Relaxed structures: BN

In a sheet of BN, one N atom in 16 was replaced by C or Si. All runs used one cell of 32 atoms, in which the atoms and the in-plane lattice relaxed.

Si substituting for N in a sheet of BN, 1 in 16, spin-polarized, relaxed in r2SCAN (VASP):
32
Lattice="10.0394 0 0 -5.0197 8.6944 0 0 0 13" pbc="T T F"
B 1.242 6.526 6.232
B 5.021 0.003 6.334
B 7.501 0.003 6.334
N 6.261 0.733 6.256
B 6.261 2.178 6.333
B -0.019 4.366 6.334
B 2.502 4.366 6.334
B 5.006 4.352 6.333
B 7.516 4.352 6.333
N -1.272 5.075 6.256
N 1.242 5.08 6.264
N 3.755 5.075 6.256
B -1.259 6.514 6.334
B 3.743 6.514 6.334
N -0.01 7.248 6.264
N 2.494 7.248 6.264
N 5.003 2.901 6.37
N 7.52 2.901 6.37
N 6.261 5.081 6.37
N 3.796 0.718 6.606
N 8.727 0.718 6.606
B 3.755 2.181 6.557
B 8.767 2.181 6.557
N -0.026 2.947 6.606
N 2.509 2.947 6.606
B 6.261 6.521 6.557
N -2.491 7.217 6.606
N 4.974 7.217 6.606
B 1.242 2.397 7.032
B -2.334 8.59 7.032
B 4.817 8.59 7.032
Si 1.242 0.729 8.046
